Relaxed structures: Ti2ZnN

Films of Ti2ZnN with (10-10) faces were cut to different thicknesses. Each has the bulk's composition, and bare surfaces. The in-plane lattice was held at the bulk's, and all atoms relaxed.

The (10-10) surface of Ti2ZnN (P63/mmc), 5.2 Å film, relaxed in r2SCAN:
16
Lattice="3.0043 0 0 0 13.3148 0 0 0 17.31" pbc="T T F"
Zn 0 3.329 5.99
Ti 0 8.502 7.266
Ti 0 11.47 7.266
N 1.502 7.177 7.383
N 1.502 12.795 7.383
Ti 0 0.845 7.779
Ti 0 5.812 7.779
Zn 1.502 3.329 7.917
Zn 0 9.986 9.393
Ti 1.502 7.503 9.531
Ti 1.502 12.47 9.531
N 0 0.519 9.927
N 0 6.138 9.927
Ti 1.502 1.844 10.044
Ti 1.502 4.813 10.044
Zn 1.502 9.986 11.32

The (10-10) surface of Ti2ZnN (P63/mmc), 5.2 Å film, relaxed in PBEsol:
16
Lattice="2.986 0 0 0 13.2192 0 0 0 17.31" pbc="T T F"
Zn 0 3.305 5.987
Ti 0 8.427 7.267
Ti 0 11.402 7.267
N 1.493 7.107 7.381
N 1.493 12.722 7.381
Ti 0 0.843 7.795
Ti 0 5.766 7.795
Zn 1.493 3.305 7.933
Zn 0 9.914 9.377
Ti 1.493 7.453 9.515
Ti 1.493 12.376 9.515
N 0 0.497 9.929
N 0 6.112 9.929
Ti 1.493 1.818 10.043
Ti 1.493 4.792 10.043
Zn 1.493 9.914 11.323

The (10-10) surface of Ti2ZnN (P63/mmc), 7.8 Å film, relaxed in r2SCAN:
24
Lattice="3.0043 0 0 0 13.3148 0 0 0 19.896" pbc="T T F"
Zn 0 3.329 6.743
Ti 0 8.43 6.864
Ti 0 11.542 6.864
N 1.502 7.139 7.301
N 1.502 12.834 7.301
Ti 0 0.776 7.968
Ti 0 5.881 7.968
Zn 1.502 3.329 8.774
Zn 0 9.986 8.939
Ti 1.502 7.877 9.312
Ti 1.502 12.095 9.312
N 0 0 9.948
N 0 6.657 9.948
Ti 1.502 1.22 10.584
Ti 1.502 5.438 10.584
Zn 0 3.329 10.957
Zn 1.502 9.986 11.122
Ti 0 7.434 11.928
Ti 0 12.538 11.928
N 1.502 0.481 12.595
N 1.502 6.176 12.595
Ti 0 1.773 13.032
Ti 0 4.885 13.032
Zn 0 9.986 13.153

The (10-10) surface of Ti2ZnN (P63/mmc), 7.8 Å film, relaxed in PBEsol:
24
Lattice="2.986 0 0 0 13.2192 0 0 0 19.896" pbc="T T F"
Zn 0 3.305 6.766
Ti 0 8.331 6.87
Ti 0 11.497 6.87
N 1.493 7.048 7.296
N 1.493 12.781 7.296
Ti 0 0.779 7.998
Ti 0 5.831 7.998
Zn 1.493 3.305 8.803
Zn 0 9.914 8.909
Ti 1.493 7.808 9.288
Ti 1.493 12.021 9.288
N 0 0 9.948
N 0 6.61 9.948
Ti 1.493 1.198 10.608
Ti 1.493 5.411 10.608
Zn 0 3.305 10.987
Zn 1.493 9.914 11.092
Ti 0 7.389 11.898
Ti 0 12.44 11.898
N 1.493 0.438 12.6
N 1.493 6.171 12.6
Ti 0 1.722 13.026
Ti 0 4.888 13.026
Zn 0 9.914 13.13

The (10-10) surface of Ti2ZnN (P63/mmc), 10.3 Å film, relaxed in r2SCAN:
32
Lattice="3.0043 0 0 0 13.3148 0 0 0 22.4819" pbc="T T F"
Ti 0 8.36 6.823
Ti 0 11.612 6.823
Zn 0 3.329 6.923
N 1.502 7.067 7.242
N 1.502 12.905 7.242
Ti 0 0.811 8.004
Ti 0 5.846 8.004
Zn 0 9.986 8.918
Zn 1.502 3.329 9.033
Ti 1.502 7.855 9.213
Ti 1.502 12.117 9.213
N 0 6.668 9.944
N 0 13.304 9.944
Ti 1.502 1.129 10.726
Ti 1.502 5.529 10.726
Zn 1.502 9.986 11.091
Zn 0 3.329 11.391
Ti 0 7.786 11.756
Ti 0 12.186 11.756
N 1.502 0.01 12.538
N 1.502 6.647 12.538
Ti 0 1.197 13.269
Ti 0 5.46 13.269
Zn 0 9.986 13.449
Zn 1.502 3.329 13.564
Ti 1.502 7.469 14.478
Ti 1.502 12.503 14.478
N 0 0.409 15.24
N 0 6.248 15.24
Zn 1.502 9.986 15.559
Ti 1.502 1.702 15.659
Ti 1.502 4.955 15.659

The (10-10) surface of Ti2ZnN (P63/mmc), 10.3 Å film, relaxed in PBEsol:
32
Lattice="2.986 0 0 0 13.2192 0 0 0 22.4819" pbc="T T F"
Ti 0 8.277 6.843
Ti 0 11.552 6.843
Zn 0 3.305 6.932
N 1.493 6.99 7.257
N 1.493 12.839 7.257
Ti 0 0.81 8.037
Ti 0 5.799 8.037
Zn 0 9.914 8.908
Zn 1.493 3.305 9.05
Ti 1.493 7.791 9.215
Ti 1.493 12.038 9.215
N 0 6.62 9.952
N 0 13.209 9.952
Ti 1.493 1.116 10.74
Ti 1.493 5.493 10.74
Zn 1.493 9.914 11.081
Zn 0 3.305 11.401
Ti 0 7.726 11.742
Ti 0 12.103 11.742
N 1.493 0.01 12.53
N 1.493 6.599 12.53
Ti 0 1.182 13.267
Ti 0 5.428 13.267
Zn 0 9.914 13.432
Zn 1.493 3.305 13.574
Ti 1.493 7.42 14.445
Ti 1.493 12.409 14.445
N 0 0.381 15.224
N 0 6.229 15.224
Ti 1.493 1.667 15.639
Ti 1.493 4.943 15.639
Zn 1.493 9.914 15.55

The (10-10) surface of Ti2ZnN (P63/mmc), 12.9 Å film, relaxed in r2SCAN:
40
Lattice="3.0043 0 0 0 13.3148 0 0 0 25.0679" pbc="T T F"
Ti 0 8.354 6.833
Ti 0 11.618 6.833
Zn 0 3.329 6.945
N 1.502 7.056 7.243
N 1.502 12.916 7.243
Ti 0 0.821 8.007
Ti 0 5.836 8.007
Zn 0 9.986 8.956
Zn 1.502 3.329 9.054
Ti 1.502 7.83 9.21
Ti 1.502 12.142 9.21
N 0 0.032 9.935
N 0 6.625 9.935
Ti 1.502 1.154 10.756
Ti 1.502 5.504 10.756
Zn 1.502 9.986 11.118
Zn 0 3.329 11.652
Ti 0 7.772 11.696
Ti 0 12.2 11.696
N 1.502 0 12.534
N 1.502 6.657 12.534
Ti 0 1.115 13.372
Ti 0 5.543 13.372
Zn 0 9.986 13.416
Zn 1.502 3.329 13.95
Ti 1.502 7.811 14.312
Ti 1.502 12.161 14.312
N 0 6.689 15.133
N 0 13.283 15.133
Ti 1.502 1.173 15.858
Ti 1.502 5.485 15.858
Zn 1.502 9.986 16.013
Zn 0 3.329 16.112
Ti 0 7.478 17.061
Ti 0 12.494 17.061
N 1.502 0.399 17.825
N 1.502 6.259 17.825
Zn 0 9.986 18.123
Ti 0 1.697 18.235
Ti 0 4.96 18.235

The (10-10) surface of Ti2ZnN (P63/mmc), 12.9 Å film, relaxed in PBEsol:
40
Lattice="2.986 0 0 0 13.2192 0 0 0 25.0679" pbc="T T F"
Ti 0 8.267 6.859
Ti 0 11.562 6.859
Zn 0 3.305 6.964
N 1.493 6.978 7.263
N 1.493 12.85 7.263
Ti 0 0.82 8.046
Ti 0 5.789 8.046
Zn 0 9.914 8.94
Zn 1.493 3.305 9.083
Ti 1.493 7.766 9.218
Ti 1.493 12.063 9.218
N 0 0.03 9.951
N 0 6.579 9.951
Ti 1.493 1.14 10.776
Ti 1.493 5.469 10.776
Zn 1.493 9.914 11.109
Zn 0 3.305 11.658
Ti 0 7.711 11.698
Ti 0 12.118 11.698
N 1.493 0 12.534
N 1.493 6.61 12.534
Ti 0 1.102 13.37
Ti 0 5.508 13.37
Zn 0 9.914 13.41
Zn 1.493 3.305 13.959
Ti 1.493 7.75 14.292
Ti 1.493 12.079 14.292
N 0 6.64 15.117
N 0 13.189 15.117
Ti 1.493 1.157 15.849
Ti 1.493 5.453 15.849
Zn 1.493 9.914 15.985
Zn 0 3.305 16.128
Ti 0 7.43 17.021
Ti 0 12.399 17.021
N 1.493 0.369 17.805
N 1.493 6.241 17.805
Zn 0 9.914 18.103
Ti 0 1.657 18.208
Ti 0 4.952 18.208
